Computed properties of W2VCr2N5 (R3m)

W2VCr2N5 was derived from Ti2VCr2N5 (R3m; itself made from TiN by substitution) by replacing Ti by W.

VASP relaxed the cell in PBEsol, with PBE PAW potentials (N, V_sv, Cr_pv, W_sv), a 520 eV cutoff, Gaussian smearing of 0.1 eV.

Computing times, on virtual CPUs of a shared Intel Xeon server
Method | k-points | One run
PBEsol (VASP) | 12×12×12 | not given
r2SCAN (VASP) | 12×12×12 | not given
MS1 (VASP) | 12×12×12 | not given
PBEsol+DMFT (w2dynamics) | 14×14×14 | 11 min on 16 CPUs
One run is the wall time to compute the 10-atom cell from scratch, at fixed geometry with those k-points, plus any analysis of its bands, orbitals and charges, which differs between methods. DMFT's k-points and times are for primitive cells, which can have fewer atoms, and one run covers its bands and all the iterations of its loop.

A machine-learned potential finds that this structure, once disturbed, distorts and gains at least 82 meV per atom. The spins were started parallel, and another order may lie lower.

The crystal is trigonal (R3m). Its primitive cell in extended XYZ format, in Å:
10
Lattice="1.4579 2.5252 0 -1.4579 2.5252 0 0 -1.6835 12.4248" pbc="T T T"
N 0 0 11.277
N 0 3.367 8.555
N 0 1.683 6.262
N 0 0 3.898
N 0 3.367 1.17
W 0 1.683 9.89
W 0 1.683 2.536
V 0 3.367 5.137
Cr 0 3.367 12.397
Cr 0 0 7.214

Property | PBEsol

The machine-learned potential SevenNet-l3i5 has no result, as it relaxes the crystal to another structure. Dynamical mean-field theory (PBEsol+DMFT in w2dynamics; U = 5.7 eV and J = 0.7 eV on Cr d; U = 5.8 eV and J = 0.64 eV on V d; a static U of 6 eV on N p) describes the paramagnet at 600 K. Such results depend on U and J, and some true Mott insulators stay metals. The paramagnet is a metal whose carriers scatter off the localised d electrons of Cr, so no mass enhancement is given. It has unscreened d moments of up to 2.6 μB.